Crystal record: Rb2ScInI4Br2 (P-1)

Rb2ScInI4Br2 was modelled from Rb2ScInI6 (R3) by replacing 33.3% of the I by Br in an ordered pattern.

How was it computed?
The geometry is from r2SCAN (our DFT code, 500 eV cutoff) under symmetry constraints. Single-point runs followed with the hybrid HSE06 (our DFT code).

Computing times, on virtual CPUs of a shared AMD EPYC server
Method | k-points | One run
r2SCAN (our DFT code) | 4×4×4 | 2.1 min on 1 CPU
r2SCAN+D3(BJ)-ATM+SOC (our DFT code) | 4×4×4 | 93 s on 4 CPUs
mTASK (VASP) | 4×4×4 | not given
HSE06 (our DFT code) | 2×2×2 | 58 s on 1 CPU
One run is the wall time to compute the 10-atom cell from scratch, at fixed geometry with those k-points, plus any analysis of its bands, orbitals and charges, which differs between methods.

Spin-orbit coupling is left out of the properties listed below, though the crystal holds I. The formation energy's elemental references include the Br2 molecule and the I2 molecule.

Where are the atoms?
The crystal is triclinic (P-1). Its primitive cell in JSON:
{"lattice_angstrom": [[-0.3665, -6.2945, 4.5547], [-4.6509, -6.9049, -2.7681], [4.0986, -6.5038, -2.8756]], "species": ["Sc", "Rb", "Rb", "In", "I", "I", "I", "I", "Br", "Br"], "fractional": [[0.721, 0.721, 0.721], [0.9844, 0.9372, 0.9504], [0.4577, 0.5049, 0.4916], [0.221, 0.221, 0.221], [0.4748, 0.8866, 0.0196], [0.8432, 0.0427, 0.485], [0.5989, 0.3994, 0.957], [0.9672, 0.5555, 0.4225], [0.0325, 0.5588, 0.8696], [0.4096, 0.8832, 0.5725]]}

What does the calculation predict?
Property | Method and value
Band gap (eV) | r2SCAN gives 2.22, HSE06 gives 2.90
Formation energy (eV/atom) | r2SCAN gives −1.637
Volume per atom (Å³) | r2SCAN gives 42.16
Mean static permittivity | r2SCAN gives 13.3

In r2SCAN the gap is direct; the valence edge is mainly I p and In s; the conduction edge is mainly Sc d.

What is known of its stability?
At 0 K, r2SCAN finds no imaginary vibration at the zone centre. Its r2SCAN energy of mixing from Rb2ScInI6 and Rb2ScInBr6 in the R-3 structure is −8 meV/atom.